Relaxed structures: Ba3Sr5Ti8O24

One point defect at a time was put into Ba3Sr5Ti8O24: Ti-on-Sr antisite (site 2 of 4); Sr vacancy (site 4 of 4). The perfect cell has 40 atoms. Its lattice was held, and the atoms relaxed.

A neutral Ti-on-Sr antisite (site 2 of 4) in Ba3Sr5Ti8O24 (P4/mmm), 40-atom cell, spin-polarized, relaxed in r2SCAN (VASP) (doubtful: the cell's symmetry or starting geometry may have kept it from a lower structure):
{"group": "P4/mmm", "cell": {"a": 7.891, "c": 7.89}, "sites": [["Ba", "1a", 0, 0, 0], ["Ba", "2f", 0, 0.5, 0], ["O", "4j", 0.2417, 0.2417, 0], ["O", "4k", 0.2701, 0.2701, 0.5], ["O", "8s", 0, 0.2436, 0.2803], ["O", "8t", 0.2493, 0.5, 0.2437], ["Sr", "1c", 0.5, 0.5, 0], ["Sr", "1d", 0.5, 0.5, 0.5], ["Sr", "2e", 0, 0.5, 0.5], ["Ti", "1b", 0, 0, 0.5], ["Ti", "8r", 0.2506, 0.2506, 0.2576]]}

A neutral Ti-on-Sr antisite (site 2 of 4) in Ba3Sr5Ti8O24 (P4/mmm), 40-atom cell, spin-polarized, relaxed in PBEsol (Quantum ESPRESSO) (doubtful: the cell's symmetry or starting geometry may have kept it from a lower structure):
{"group": "P4/mmm", "cell": {"a": 7.851, "c": 7.85}, "sites": [["Ba", "1a", 0, 0, 0], ["Ba", "2f", 0, 0.5, 0], ["O", "4j", 0.2394, 0.2394, 0], ["O", "4k", 0.2736, 0.2736, 0.5], ["O", "8s", 0, 0.24, 0.2883], ["O", "8t", 0.248, 0.5, 0.2418], ["Sr", "1c", 0.5, 0.5, 0], ["Sr", "1d", 0.5, 0.5, 0.5], ["Sr", "2e", 0, 0.5, 0.5], ["Ti", "1b", 0, 0, 0.5], ["Ti", "8r", 0.2507, 0.2507, 0.2586]]}

A neutral Sr vacancy (site 4 of 4) in Ba3Sr5Ti8O24 (P4/mmm), 40-atom cell, relaxed in r2SCAN (VASP):
{"group": "P4/mmm", "cell": {"a": 7.891, "c": 7.89}, "sites": [["Ba", "1a", 0, 0, 0], ["Ba", "2f", 0, 0.5, 0], ["O", "4j", 0.2475, 0.2475, 0], ["O", "4k", 0.2489, 0.2489, 0.5], ["O", "8s", 0, 0.2504, 0.2569], ["O", "8t", 0.2463, 0.5, 0.2636], ["Sr", "1b", 0, 0, 0.5], ["Sr", "1d", 0.5, 0.5, 0.5], ["Sr", "2e", 0, 0.5, 0.5], ["Ti", "8r", 0.2543, 0.2543, 0.25]]}

A neutral Sr vacancy (site 4 of 4) in Ba3Sr5Ti8O24 (P4/mmm), 40-atom cell, relaxed in PBEsol (Quantum ESPRESSO):
{"group": "P4/mmm", "cell": {"a": 7.851, "c": 7.85}, "sites": [["Ba", "1a", 0, 0, 0], ["Ba", "2f", 0, 0.5, 0], ["O", "4j", 0.2477, 0.2477, 0], ["O", "4k", 0.2485, 0.2485, 0.5], ["O", "8s", 0, 0.2503, 0.2574], ["O", "8t", 0.2463, 0.5, 0.2644], ["Sr", "1b", 0, 0, 0.5], ["Sr", "1d", 0.5, 0.5, 0.5], ["Sr", "2e", 0, 0.5, 0.5], ["Ti", "8r", 0.2541, 0.2541, 0.2504]]}
